Al7N4Sb3 (R3m)

Al7N4Sb3 was modelled from Ga7P4Sb3 (R3m; itself made from GaP by substitution) by replacing Ga by Al, then replacing P by N.

Method
r2SCAN: meta-GGA DFT (our DFT code), gave the structure
PBEsol: plane-wave DFT (our DFT code), relaxed for itself

Computing times, on virtual CPUs of a shared AMD EPYC server
Method | k-points | One run
r2SCAN (our DFT code) | 10×10×10 | 3.7 min on 1 CPU
PBEsol (our DFT code) | 10×10×10 | 2.8 min on 1 CPU
r2SCAN+rVV10 (VASP) | 10×10×10 | not given
HSE06 (VASP) | 5×5×5 | not given
One run is the wall time to compute the 14-atom cell from scratch, at fixed geometry with those k-points, plus any analysis of its bands, orbitals and charges, which differs between methods.

An atom moved by 2.2 Å as the cell relaxed, so its bonds may not be those that it was built with. The cell's proportions changed by 56% as it relaxed. A machine-learned potential finds that this structure, once disturbed, distorts and gains at least 46 meV per atom. The density of states is a broadened average over interpolated bands, and can be 20% or more from the value at the Fermi level itself.

Structure
data_Al7N4Sb3
_symmetry_space_group_name_H-M 'R3m'
_symmetry_Int_Tables_number 160
_cell_length_a 3.088
_cell_length_b 3.088
_cell_length_c 85.722
_cell_angle_alpha 90
_cell_angle_beta 90
_cell_angle_gamma 120
loop_
_atom_site_label
_atom_site_fract_x
_atom_site_fract_y
_atom_site_fract_z
N1 0 0 0.7715
N2 0 0 0.4673
N3 0 0 0.1634
N4 0 0 0.5985
Al1 0 0 0.011
Al2 0 0 0.7491
Al3 0 0 0.4451
Al4 0 0 0.1412
Al5 0 0 0.8374
Al6 0 0 0.5761
Al7 0 0 0.2722
Sb1 0 0 0.0438
Sb2 0 0 0.8693
Sb3 0 0 0.3042

Stability
At 0 K, r2SCAN finds it unstable, with imaginary vibration at the zone centre (down to 32i cm⁻¹).

Properties
Method | Formation energy (eV/atom) | Volume per atom (Å³) | Density of states within 0.4 eV of E_F (states/eV per atom) | Highest phonon at Γ (cm⁻¹)
r2SCAN | −0.676 | 16.85 | 0.18 | 799
PBEsol | −0.630 | 16.27 | 0.22 | 764

It has no band gap in r2SCAN, and the states at the Fermi level are mainly Al p, Al s and Sb p. With 13×13×13 k-points in place of 10×10×10, r2SCAN gives a density of states within 0.4 eV of E_F of 0.20 states/eV per atom. M11-L in the program VASP has no result, as it failed a test of convergence.